Relaxed structures: W3Cr5

In W3Cr5, every Cr atom was replaced by Fe or Mo. Each began in the structure of W3Cr5, and the atoms and the lattice relaxed within its symmetry.

W3Cr5 (P4/mmm), relaxed in optB88-vdW (VASP):
{"group": "P4/mmm", "cell": {"a": 2.986, "c": 11.913}, "sites": [["Cr", "1b", 0, 0, 0.5], ["Cr", "2g", 0, 0, 0.2442], ["Cr", "2h", 0.5, 0.5, 0.1278], ["W", "1a", 0, 0, 0], ["W", "2h", 0.5, 0.5, 0.3719]]}

W3Cr5 (P4/mmm), relaxed in r2SCAN-L (VASP):
{"group": "P4/mmm", "cell": {"a": 2.98, "c": 11.883}, "sites": [["Cr", "1b", 0, 0, 0.5], ["Cr", "2g", 0, 0, 0.2435], ["Cr", "2h", 0.5, 0.5, 0.1282], ["W", "1a", 0, 0, 0], ["W", "2h", 0.5, 0.5, 0.372]]}

W3Fe5 (P4/mmm), spin-polarized, relaxed in PBEsol (our DFT code):
{"group": "P4/mmm", "cell": {"a": 2.959, "c": 11.52}, "sites": [["Fe", "1b", 0, 0, 0.5], ["Fe", "2g", 0, 0, 0.2415], ["Fe", "2h", 0.5, 0.5, 0.1277], ["W", "1a", 0, 0, 0], ["W", "2h", 0.5, 0.5, 0.3678]]}

W3Fe5 (P4/mmm), spin-polarized, relaxed in optB88-vdW (VASP):
{"group": "P4/mmm", "cell": {"a": 2.99, "c": 11.637}, "sites": [["Fe", "1b", 0, 0, 0.5], ["Fe", "2g", 0, 0, 0.2416], ["Fe", "2h", 0.5, 0.5, 0.1277], ["W", "1a", 0, 0, 0], ["W", "2h", 0.5, 0.5, 0.3678]]}

W3Fe5 (P4/mmm), spin-polarized, relaxed in r2SCAN-L (VASP):
{"group": "P4/mmm", "cell": {"a": 2.994, "c": 11.65}, "sites": [["Fe", "1b", 0, 0, 0.5], ["Fe", "2g", 0, 0, 0.2417], ["Fe", "2h", 0.5, 0.5, 0.1285], ["W", "1a", 0, 0, 0], ["W", "2h", 0.5, 0.5, 0.3691]]}

W3Fe5 (P4/mmm), spin-polarized, relaxed in HSE06 (our DFT code):
{"group": "P4/mmm", "cell": {"a": 3.018, "c": 11.848}, "sites": [["Fe", "1b", 0, 0, 0.5], ["Fe", "2g", 0, 0, 0.2436], ["Fe", "2h", 0.5, 0.5, 0.1279], ["W", "1a", 0, 0, 0], ["W", "2h", 0.5, 0.5, 0.3712]]}

W3Mo5 (P4/mmm), relaxed in optB88-vdW (VASP):
{"group": "P4/mmm", "cell": {"a": 3.17, "c": 12.685}, "sites": [["Mo", "1b", 0, 0, 0.5], ["Mo", "2g", 0, 0, 0.25], ["Mo", "2h", 0.5, 0.5, 0.1249], ["W", "1a", 0, 0, 0], ["W", "2h", 0.5, 0.5, 0.3746]]}

W3Mo5 (P4/mmm), relaxed in r2SCAN-L (VASP):
{"group": "P4/mmm", "cell": {"a": 3.169, "c": 12.68}, "sites": [["Mo", "1b", 0, 0, 0.5], ["Mo", "2g", 0, 0, 0.2499], ["Mo", "2h", 0.5, 0.5, 0.125], ["W", "1a", 0, 0, 0], ["W", "2h", 0.5, 0.5, 0.3747]]}

W3Mo5 (P4/mmm), held on the lattice of W3Cr5, relaxed in r2SCAN (our DFT code):
{"group": "P4/mmm", "cell": {"a": 2.975, "c": 11.867}, "sites": [["Mo", "1b", 0, 0, 0.5], ["Mo", "2g", 0, 0, 0.2492], ["Mo", "2h", 0.5, 0.5, 0.1255], ["W", "1a", 0, 0, 0], ["W", "2h", 0.5, 0.5, 0.3746]]}

W3Mo5 (P4/mmm), held on the lattice of W3Cr5, relaxed in PBEsol (our DFT code):
{"group": "P4/mmm", "cell": {"a": 2.959, "c": 11.809}, "sites": [["Mo", "1b", 0, 0, 0.5], ["Mo", "2g", 0, 0, 0.2491], ["Mo", "2h", 0.5, 0.5, 0.1255], ["W", "1a", 0, 0, 0], ["W", "2h", 0.5, 0.5, 0.3746]]}

W3Mo5 (P4/mmm), held on the lattice of W3Cr5, relaxed in optB88-vdW (VASP):
{"group": "P4/mmm", "cell": {"a": 2.986, "c": 11.913}, "sites": [["Mo", "1b", 0, 0, 0.5], ["Mo", "2g", 0, 0, 0.2491], ["Mo", "2h", 0.5, 0.5, 0.1255], ["W", "1a", 0, 0, 0], ["W", "2h", 0.5, 0.5, 0.3746]]}

W3Mo5 (P4/mmm), held on the lattice of W3Cr5, relaxed in r2SCAN-L (VASP):
{"group": "P4/mmm", "cell": {"a": 2.98, "c": 11.883}, "sites": [["Mo", "1b", 0, 0, 0.5], ["Mo", "2g", 0, 0, 0.2491], ["Mo", "2h", 0.5, 0.5, 0.1256], ["W", "1a", 0, 0, 0], ["W", "2h", 0.5, 0.5, 0.3746]]}

W3Mo5 (P4/mmm), held on the lattice of W3Cr5, relaxed in HSE06 (our DFT code):
{"group": "P4/mmm", "cell": {"a": 2.966, "c": 11.817}, "sites": [["Mo", "1b", 0, 0, 0.5], ["Mo", "2g", 0, 0, 0.249], ["Mo", "2h", 0.5, 0.5, 0.1256], ["W", "1a", 0, 0, 0], ["W", "2h", 0.5, 0.5, 0.3746]]}
